Relaxed structures: GeSi3O8

In GeSi3O8, every Ge atom was replaced by C, Ti or Sn. Each began in the structure of GeSi3O8, and the atoms and the lattice relaxed within its symmetry.

CSi3O8 (P3), unstable to distortion according to a learned potential, relaxed in PBE (Quantum ESPRESSO):
{"group": "P3", "cell": {"a": 4.75, "c": 8.323}, "sites": [["C", "1b", "1/3", "2/3", 0.4342], ["O", "1b", "1/3", "2/3", 0.2699], ["O", "1c", "2/3", "1/3", 0.7433], ["O", "3d", 0.0313, 0.6129, 0.4893], ["O", "3d", 0.3651, 0, 0.0072], ["Si", "1b", "1/3", "2/3", 0.0767], ["Si", "1c", "2/3", "1/3", 0.5491], ["Si", "1c", "2/3", "1/3", 0.9372]]}

SnSi3O8 (P3), unstable to distortion according to a learned potential, relaxed in r2SCAN (VASP):
{"group": "P3", "cell": {"a": 5.187, "c": 9.003}, "sites": [["O", "1b", "1/3", "2/3", 0.2289], ["O", "1c", "2/3", "1/3", 0.7546], ["O", "3d", 0.0002, 0.4478, 0.9911], ["O", "3d", 0.3772, 0.3408, 0.514], ["Si", "1b", "1/3", "2/3", 0.0509], ["Si", "1c", "2/3", "1/3", 0.5764], ["Si", "1c", "2/3", "1/3", 0.9329], ["Sn", "1b", "1/3", "2/3", 0.441]]}

SnSi3O8 (P3), held on the lattice of GeSi3O8, relaxed in r2SCAN (VASP):
{"group": "P3", "cell": {"a": 5.065, "c": 8.721}, "sites": [["O", "1b", "1/3", "2/3", 0.2315], ["O", "1c", "2/3", "1/3", 0.7541], ["O", "3d", 0.0005, 0.4118, 0.9918], ["O", "3d", 0.358, 0.3163, 0.511], ["Si", "1b", "1/3", "2/3", 0.0505], ["Si", "1c", "2/3", "1/3", 0.5728], ["Si", "1c", "2/3", "1/3", 0.9359], ["Sn", "1b", "1/3", "2/3", 0.4469]]}

SnSi3O8 (P3), held on the lattice of GeSi3O8, relaxed in PBE (Quantum ESPRESSO):
{"group": "P3", "cell": {"a": 5.118, "c": 8.791}, "sites": [["O", "1b", "1/3", "2/3", 0.2315], ["O", "1c", "2/3", "1/3", 0.7542], ["O", "3d", 0.0005, 0.4133, 0.9918], ["O", "3d", 0.3586, 0.3168, 0.5108], ["Si", "1b", "1/3", "2/3", 0.0506], ["Si", "1c", "2/3", "1/3", 0.5726], ["Si", "1c", "2/3", "1/3", 0.9362], ["Sn", "1b", "1/3", "2/3", 0.4472]]}
